Relaxed structures: HfSeTe

Biaxial strain was applied to a sheet of HfSeTe in its plane. Positive strain is tensile. Only the atoms relaxed in the strained cells.

A sheet of HfSeTe, +0.75% biaxial strain in its plane, relaxed in PBEsol (VASP):
3
Lattice="3.8235 0 0 -1.9118 3.3113 0 0 0 16.3776" pbc="T T F"
Te 0 0 6.53
Hf 1.912 1.104 8.378
Se 0 2.208 9.84

A sheet of HfSeTe, +1.5% biaxial strain in its plane, relaxed in PBEsol (VASP):
3
Lattice="3.852 0 0 -1.926 3.3359 0 0 0 16.3776" pbc="T T F"
Te 0 0 6.542
Hf 1.926 1.112 8.379
Se 0 2.224 9.827

A sheet of HfSeTe, +3% biaxial strain in its plane, relaxed in PBEsol (VASP):
3
Lattice="3.9089 0 0 -1.9545 3.3852 0 0 0 16.3776" pbc="T T F"
Te 0 0 6.57
Hf 1.954 1.128 8.38
Se 0 2.257 9.798
